Relaxed structures: La2SnGe2

In La2SnGe2, one Sn atom in 6 was replaced by Al, Sb or Pb. All runs used one cell of 30 atoms, in which the atoms and the lattice relaxed.

La2SnGe2 (P4/mbm), relaxed in HSE06:
{"group": "P4/mbm", "cell": {"a": 7.668, "c": 4.484}, "sites": [["Ge", "4h", 0.1171, 0.3829, 0.5], ["La", "4g", 0.1804, 0.6804, 0], ["Sn", "2b", 0, 0, 0.5]]}

La2SnGe2 (P4/mbm), relaxed in HISS:
{"group": "P4/mbm", "cell": {"a": 7.652, "c": 4.489}, "sites": [["Ge", "4h", 0.1165, 0.3835, 0.5], ["La", "4g", 0.1806, 0.6806, 0], ["Sn", "2b", 0, 0, 0.5]]}

Al substituting for Sn in La2SnGe2 (P4/mbm), 1 in 6, relaxed in r2SCAN:
{"group": "P4/m", "cell": {"a": 7.662, "c": 13.481}, "sites": [["Al", "1a", 0, 0, 0], ["Ge", "4j", 0.1089, 0.3729, 0], ["Ge", "8l", 0.1167, 0.3838, 0.333], ["La", "4k", 0.1807, 0.6804, 0.5], ["La", "8l", 0.1813, 0.6802, 0.1658], ["Sn", "1c", 0.5, 0.5, 0], ["Sn", "2g", 0, 0, 0.3326], ["Sn", "2h", 0.5, 0.5, 0.3332]]}

Al substituting for Sn in La2SnGe2 (P4/mbm), 1 in 6, relaxed in PBEsol:
{"group": "P4/m", "cell": {"a": 7.55, "c": 13.324}, "sites": [["Al", "1a", 0, 0, 0], ["Ge", "4j", 0.1108, 0.3713, 0], ["Ge", "8l", 0.1183, 0.3821, 0.333], ["La", "4k", 0.1798, 0.6796, 0.5], ["La", "8l", 0.1805, 0.6791, 0.1659], ["Sn", "1c", 0.5, 0.5, 0], ["Sn", "2g", 0, 0, 0.3327], ["Sn", "2h", 0.5, 0.5, 0.3333]]}

Al substituting for Sn in La2SnGe2 (P4/mbm), 1 in 6, relaxed in HSE06:
{"group": "P4/m", "cell": {"a": 7.644, "c": 13.449}, "sites": [["Al", "1a", 0, 0, 0], ["Ge", "4j", 0.1103, 0.3734, 0], ["Ge", "8l", 0.1176, 0.3833, 0.333], ["La", "4k", 0.1802, 0.68, 0.5], ["La", "8l", 0.1805, 0.6801, 0.1658], ["Sn", "1c", 0.5, 0.5, 0], ["Sn", "2g", 0, 0, 0.3327], ["Sn", "2h", 0.5, 0.5, 0.3331]]}

Al substituting for Sn in La2SnGe2 (P4/mbm), 1 in 6, relaxed in HISS:
{"group": "P4/m", "cell": {"a": 7.631, "c": 13.458}, "sites": [["Al", "1a", 0, 0, 0], ["Ge", "4j", 0.1096, 0.3741, 0], ["Ge", "8l", 0.1169, 0.3839, 0.333], ["La", "4k", 0.1805, 0.68, 0.5], ["La", "8l", 0.1808, 0.6802, 0.1658], ["Sn", "1c", 0.5, 0.5, 0], ["Sn", "2g", 0, 0, 0.3327], ["Sn", "2h", 0.5, 0.5, 0.3331]]}

Sb substituting for Sn in La2SnGe2 (P4/mbm), 1 in 6, relaxed in r2SCAN:
{"group": "P4/m", "cell": {"a": 7.706, "c": 13.447}, "sites": [["Ge", "4j", 0.1204, 0.3886, 0], ["Ge", "8l", 0.1173, 0.3845, 0.3331], ["La", "4k", 0.18, 0.682, 0.5], ["La", "8l", 0.1799, 0.6818, 0.1661], ["Sb", "1a", 0, 0, 0], ["Sn", "1c", 0.5, 0.5, 0], ["Sn", "2g", 0, 0, 0.3322], ["Sn", "2h", 0.5, 0.5, 0.333]]}

Sb substituting for Sn in La2SnGe2 (P4/mbm), 1 in 6, relaxed in PBEsol:
{"group": "P4/m", "cell": {"a": 7.586, "c": 13.299}, "sites": [["Ge", "4j", 0.1211, 0.3854, 0], ["Ge", "8l", 0.1187, 0.3824, 0.3332], ["La", "4k", 0.1791, 0.6808, 0.5], ["La", "8l", 0.1792, 0.6806, 0.1665], ["Sb", "1a", 0, 0, 0], ["Sn", "1c", 0.5, 0.5, 0], ["Sn", "2g", 0, 0, 0.3325], ["Sn", "2h", 0.5, 0.5, 0.3334]]}

Sb substituting for Sn in La2SnGe2 (P4/mbm), 1 in 6, relaxed in HSE06:
{"group": "P4/m", "cell": {"a": 7.677, "c": 13.433}, "sites": [["Ge", "4j", 0.1206, 0.387, 0], ["Ge", "8l", 0.1181, 0.3836, 0.3332], ["La", "4k", 0.1795, 0.6815, 0.5], ["La", "8l", 0.1797, 0.681, 0.1662], ["Sb", "1a", 0, 0, 0], ["Sn", "1c", 0.5, 0.5, 0], ["Sn", "2g", 0, 0, 0.3321], ["Sn", "2h", 0.5, 0.5, 0.3332]]}

Sb substituting for Sn in La2SnGe2 (P4/mbm), 1 in 6, relaxed in HISS:
{"group": "P4/m", "cell": {"a": 7.66, "c": 13.453}, "sites": [["Ge", "4j", 0.1202, 0.3877, 0], ["Ge", "8l", 0.1177, 0.3844, 0.3332], ["La", "4k", 0.1796, 0.6819, 0.5], ["La", "8l", 0.1799, 0.6812, 0.1661], ["Sb", "1a", 0, 0, 0], ["Sn", "1c", 0.5, 0.5, 0], ["Sn", "2g", 0, 0, 0.332], ["Sn", "2h", 0.5, 0.5, 0.3332]]}

Pb substituting for Sn in La2SnGe2 (P4/mbm), 1 in 6, relaxed in r2SCAN:
{"group": "P4/m", "cell": {"a": 7.716, "c": 13.451}, "sites": [["Ge", "4j", 0.1178, 0.3867, 0], ["Ge", "8l", 0.116, 0.3838, 0.3335], ["La", "4k", 0.1807, 0.681, 0.5], ["La", "8l", 0.1818, 0.6794, 0.1674], ["Pb", "1a", 0, 0, 0], ["Sn", "1c", 0.5, 0.5, 0], ["Sn", "2g", 0, 0, 0.3327], ["Sn", "2h", 0.5, 0.5, 0.3339]]}

Pb substituting for Sn in La2SnGe2 (P4/mbm), 1 in 6, relaxed in PBEsol:
{"group": "P4/m", "cell": {"a": 7.605, "c": 13.284}, "sites": [["Ge", "4j", 0.1195, 0.3851, 0], ["Ge", "8l", 0.1177, 0.3822, 0.3335], ["La", "4k", 0.1799, 0.6802, 0.5], ["La", "8l", 0.1809, 0.6786, 0.1673], ["Pb", "1a", 0, 0, 0], ["Sn", "1c", 0.5, 0.5, 0], ["Sn", "2g", 0, 0, 0.3328], ["Sn", "2h", 0.5, 0.5, 0.3339]]}

Pb substituting for Sn in La2SnGe2 (P4/mbm), 1 in 6, relaxed in HSE06:
{"group": "P4/m", "cell": {"a": 7.693, "c": 13.428}, "sites": [["Ge", "4j", 0.1185, 0.386, 0], ["Ge", "8l", 0.1168, 0.3831, 0.3335], ["La", "4k", 0.1802, 0.6806, 0.5], ["La", "8l", 0.1813, 0.6789, 0.1674], ["Pb", "1a", 0, 0, 0], ["Sn", "1c", 0.5, 0.5, 0], ["Sn", "2g", 0, 0, 0.3327], ["Sn", "2h", 0.5, 0.5, 0.3339]]}

Pb substituting for Sn in La2SnGe2 (P4/mbm), 1 in 6, relaxed in HISS:
{"group": "P4/m", "cell": {"a": 7.675, "c": 13.447}, "sites": [["Ge", "4j", 0.118, 0.3867, 0], ["Ge", "8l", 0.1163, 0.3837, 0.3335], ["La", "4k", 0.1804, 0.6808, 0.5], ["La", "8l", 0.1815, 0.6793, 0.1674], ["Pb", "1a", 0, 0, 0], ["Sn", "1c", 0.5, 0.5, 0], ["Sn", "2g", 0, 0, 0.3328], ["Sn", "2h", 0.5, 0.5, 0.3339]]}
